Relaxed structures: RuNi3Si2

In RuNi3Si2, every Ru atom was replaced by Co or Pd. Each began in the structure of RuNi3Si2, and the atoms and the lattice relaxed within its symmetry.

CoNi3Si2 (P-3m1), held on the lattice of RuNi3Si2, relaxed in PBE (VASP):
{"group": "P-3m1", "cell": {"a": 3.93, "c": 5.182}, "sites": [["Co", "1b", 0, 0, 0.5], ["Ni", "1a", 0, 0, 0], ["Ni", "2d", "1/3", "2/3", 0.2395], ["Si", "2d", "1/3", "2/3", 0.7287]]}
